Relaxed structures: NiAuCu3In

In NiAuCu3In, every Cu atom was replaced by Co, Pd or Ag. Each began in the structure of NiAuCu3In, and the atoms and the lattice relaxed within its symmetry.

NiAuCu3In (P-6m2), unstable to distortion according to a learned potential, relaxed in PBEsol (Quantum ESPRESSO):
{"group": "P-6m2", "cell": {"a": 4.293, "c": 5.162}, "sites": [["Au", "1f", "2/3", "1/3", 0.5], ["Cu", "1d", "1/3", "2/3", 0.5], ["Cu", "2g", 0, 0, 0.2507], ["In", "1c", "1/3", "2/3", 0], ["Ni", "1e", "2/3", "1/3", 0]]}

NiAuCu3In (P-6m2), unstable to distortion according to a learned potential, relaxed in TM (VASP):
{"group": "P-6m2", "cell": {"a": 4.299, "c": 5.159}, "sites": [["Au", "1f", "2/3", "1/3", 0.5], ["Cu", "1d", "1/3", "2/3", 0.5], ["Cu", "2g", 0, 0, 0.2503], ["In", "1c", "1/3", "2/3", 0], ["Ni", "1e", "2/3", "1/3", 0]]}

NiAuCo3In (P-6m2), spin-polarized, unstable to distortion according to a learned potential, relaxed in PBEsol (Quantum ESPRESSO):
{"group": "P-6m2", "cell": {"a": 4.256, "c": 5.056}, "sites": [["Au", "1f", "2/3", "1/3", 0.5], ["Co", "1d", "1/3", "2/3", 0.5], ["Co", "2g", 0, 0, 0.2642], ["In", "1c", "1/3", "2/3", 0], ["Ni", "1e", "2/3", "1/3", 0]]}

NiAuCo3In (P-6m2), spin-polarized, unstable to distortion according to a learned potential, relaxed in TM (VASP):
{"group": "P-6m2", "cell": {"a": 4.274, "c": 5.09}, "sites": [["Au", "1f", "2/3", "1/3", 0.5], ["Co", "1d", "1/3", "2/3", 0.5], ["Co", "2g", 0, 0, 0.2591], ["In", "1c", "1/3", "2/3", 0], ["Ni", "1e", "2/3", "1/3", 0]]}

NiAuPd3In (P-6m2), unstable to distortion according to a learned potential, relaxed in PBEsol (Quantum ESPRESSO):
{"group": "P-6m2", "cell": {"a": 4.455, "c": 5.33}, "sites": [["Au", "1f", "2/3", "1/3", 0.5], ["In", "1c", "1/3", "2/3", 0], ["Ni", "1e", "2/3", "1/3", 0], ["Pd", "1d", "1/3", "2/3", 0.5], ["Pd", "2g", 0, 0, 0.2489]]}

NiAuPd3In (P-6m2), unstable to distortion according to a learned potential, relaxed in TM (VASP):
{"group": "P-6m2", "cell": {"a": 4.464, "c": 5.345}, "sites": [["Au", "1f", "2/3", "1/3", 0.5], ["In", "1c", "1/3", "2/3", 0], ["Ni", "1e", "2/3", "1/3", 0], ["Pd", "1d", "1/3", "2/3", 0.5], ["Pd", "2g", 0, 0, 0.2489]]}

NiAuAg3In (P-6m2), unstable to distortion according to a learned potential, relaxed in PBEsol (Quantum ESPRESSO):
{"group": "P-6m2", "cell": {"a": 4.552, "c": 5.506}, "sites": [["Ag", "1d", "1/3", "2/3", 0.5], ["Ag", "2g", 0, 0, 0.247], ["Au", "1f", "2/3", "1/3", 0.5], ["In", "1c", "1/3", "2/3", 0], ["Ni", "1e", "2/3", "1/3", 0]]}

NiAuAg3In (P-6m2), unstable to distortion according to a learned potential, relaxed in TM (VASP):
{"group": "P-6m2", "cell": {"a": 4.56, "c": 5.51}, "sites": [["Ag", "1d", "1/3", "2/3", 0.5], ["Ag", "2g", 0, 0, 0.2471], ["Au", "1f", "2/3", "1/3", 0.5], ["In", "1c", "1/3", "2/3", 0], ["Ni", "1e", "2/3", "1/3", 0]]}

NiAuAg3In (P-6m2), held on the lattice of NiAuCu3In, relaxed in r2SCAN (VASP):
{"group": "P-6m2", "cell": {"a": 4.328, "c": 5.204}, "sites": [["Ag", "1d", "1/3", "2/3", 0.5], ["Ag", "2g", 0, 0, 0.2463], ["Au", "1f", "2/3", "1/3", 0.5], ["In", "1c", "1/3", "2/3", 0], ["Ni", "1e", "2/3", "1/3", 0]]}

NiAuAg3In (P-6m2), held on the lattice of NiAuCu3In, relaxed in PBEsol (Quantum ESPRESSO):
{"group": "P-6m2", "cell": {"a": 4.293, "c": 5.162}, "sites": [["Ag", "1d", "1/3", "2/3", 0.5], ["Ag", "2g", 0, 0, 0.2465], ["Au", "1f", "2/3", "1/3", 0.5], ["In", "1c", "1/3", "2/3", 0], ["Ni", "1e", "2/3", "1/3", 0]]}

NiAuAg3In (P-6m2), held on the lattice of NiAuCu3In, relaxed in TM (VASP):
{"group": "P-6m2", "cell": {"a": 4.298, "c": 5.158}, "sites": [["Ag", "1d", "1/3", "2/3", 0.5], ["Ag", "2g", 0, 0, 0.2467], ["Au", "1f", "2/3", "1/3", 0.5], ["In", "1c", "1/3", "2/3", 0], ["Ni", "1e", "2/3", "1/3", 0]]}
